Computed properties of Sc5In3 (C2/m)

Sc5In3 was modelled from Sc5Al3 (P4/mmm) by replacing Al by In, then relaxing it anew from a structure of space group C2/m.

PBEsol: plane-wave DFT (Quantum ESPRESSO), gave the structure
r2SCAN: meta-GGA DFT (VASP), at the PBEsol geometry

Computing times, on virtual CPUs of a shared Intel Xeon server
Method | k-points | One run
PBEsol (Quantum ESPRESSO) | 5×5×5 | 9.4 min on 16 CPUs
r2SCAN (VASP) | 5×5×5 | not given
One run is the wall time to compute the 16-atom cell from scratch, at fixed geometry with those k-points, plus any analysis of its bands, orbitals and charges, which differs between methods.

The density of states is a broadened average over interpolated bands, and can be 20% or more from the value at the Fermi level itself.

data_Sc5In3
_symmetry_space_group_name_H-M 'C2/m'
_symmetry_Int_Tables_number 12
_cell_length_a 8.437
_cell_length_b 14.636
_cell_length_c 5.969
_cell_angle_alpha 90
_cell_angle_beta 90.81
_cell_angle_gamma 90
loop_
_atom_site_label
_atom_site_fract_x
_atom_site_fract_y
_atom_site_fract_z
In1 0.0996 0 0.7157
In2 0.2999 0.2004 0.231
Sc1 0 0.1551 0
Sc2 0 0.1771 0.5
Sc3 0.2675 0 0.2451
Sc4 0.1176 0.383 0.2527

Property | PBEsol | r2SCAN
Formation energy (eV/atom) | −0.403 | n/a
Volume per atom (Å³) | 23.03 | n/a
Density of states within 0.4 eV of E_F (states/eV per atom) | 1.12 | 0.92

It has no band gap in PBEsol, and the states at the Fermi level are mainly Sc d.

The machine-learned potential MACE-MPA-0 relaxes the crystal into a higher symmetry, or very nearly so.